Cd2Mg6S7Se (Cm)

This crystal was built from Cd2Zn6S7Se (Cm; itself made from ZnS by substitution) by replacing Zn by Mg.

Method
We optimised the atoms and lattice with plane-wave PBEsol in VASP, keeping the symmetry. We then ran LAK (VASP) on the result. For comparison we relaxed it with the machine-learned potential PET-OMAD-S.

Computing times, on virtual CPUs of a shared server
Method | k-points | One run
PBEsol (VASP) | 6×6×6 | 3.6 min on 4 CPUs
LAK (VASP) | 6×6×6 | 8.5 min on 16 CPUs
PET-OMAD-S | n/a | under 1 s on 1 CPU
One run is the wall time to compute the 16-atom cell from scratch, at fixed geometry with those k-points, plus any analysis of its bands, orbitals and charges, which differs between methods.

The formation energy's elemental references include the S8 molecule.

Structure
data_Cd2Mg6S7Se
_symmetry_space_group_name_H-M 'Cm'
_symmetry_Int_Tables_number 8
_cell_length_a 27.1
_cell_length_b 4.075
_cell_length_c 7.058
_cell_angle_alpha 90
_cell_angle_beta 105.09
_cell_angle_gamma 90
loop_
_atom_site_label
_atom_site_fract_x
_atom_site_fract_y
_atom_site_fract_z
S1 0.407 0 0.7423
S2 0.7778 0 0.4449
S3 0.9075 0 0.2385
S4 0.2761 0 0.9422
S5 0.6564 0 0.9926
S6 0.1556 0 0.4863
S7 0.532 0 0.1998
Mg1 0.5006 0 0.8436
Mg2 0.0015 0 0.3254
Mg3 0.7497 0 0.085
Mg4 0.1305 0 0.7972
Mg5 0.2493 0 0.5805
Mg6 0.6262 0 0.293
Se1 0.0326 0 0.6982
Cd1 0.8747 0 0.5404
Cd2 0.3727 0 0.04

Stability
At 0 K, PET-OMAD-S finds no imaginary vibration in a supercell of 32 atoms.

Properties
Band gap (eV): PBEsol gives 2.23, LAK gives 3.27
Formation energy (eV/atom): PBEsol gives −1.192, PET-OMAD-S gives −1.198
Volume per atom (Å³): PBEsol gives 23.52, PET-OMAD-S gives 23.52
Bulk modulus (GPa): PET-OMAD-S gives 55
Harmonic-mean electron mass (m_e): PBEsol gives 0.222

In PBEsol the gap is direct; the valence edge is mainly S p; the conduction edge is mainly S s and Cd s.